Computed properties of BaSrMn2O6 (P-6m2)

The starting structure is that of BaMnO3 (P6_3/mmc), with half of the Ba replaced by Sr in one ordered arrangement.

Structure relaxed by PBEsol in the program VASP. Also run on that structure: rSCAN (VASP). Relaxed separately: the machine-learned potential CHGNet 0.3.0.

Computing times, on virtual CPUs of a shared server
Method | k-points | One run
PBEsol (VASP) | 7×7×7 | 4 min on 2 CPUs
rSCAN (VASP) | 7×7×7 | 5 min on 6 CPUs
CHGNet 0.3.0 | n/a | under 1 s on 1 CPU
One run is the wall time to compute the 10-atom cell from scratch, at fixed geometry with those k-points, plus any analysis of its bands, orbitals and charges, which differs between methods.

A machine-learned potential finds that this structure, once disturbed, distorts and gains at least 18 meV per atom. The formation energy's elemental references include antiferromagnetic fcc Mn. The spins were started parallel, and another order may lie lower.

Hexagonal, P-6m2 (No. 187), with a = 5.550 Å, c = 4.834 Å
O 3k (0.3049, 0.1525, 1/2), 3j (0.1520, 0.3039, 0)
Mn 2g (0, 0, 0.250)
Sr 1e (2/3, 1/3, 0)
Ba 1d (1/3, 2/3, 1/2)

Method | Band gap (eV) | Formation energy (eV/atom) | Spin moment per atom (μB) | Volume per atom (Å³)
PBEsol | 0.00 | −2.327 | 0.60 | 12.89
CHGNet 0.3.0 | n/a | n/a | n/a | 13.68
rSCAN | 1.07 | n/a | 0.60 | n/a

It has no band gap in PBEsol.

A sample of this composition has been made, with a cell that fits P63/mmc (Bujakiewicz-Koronska et al., 2016).

At 0 K, CHGNet 0.3.0 finds it unstable against strain.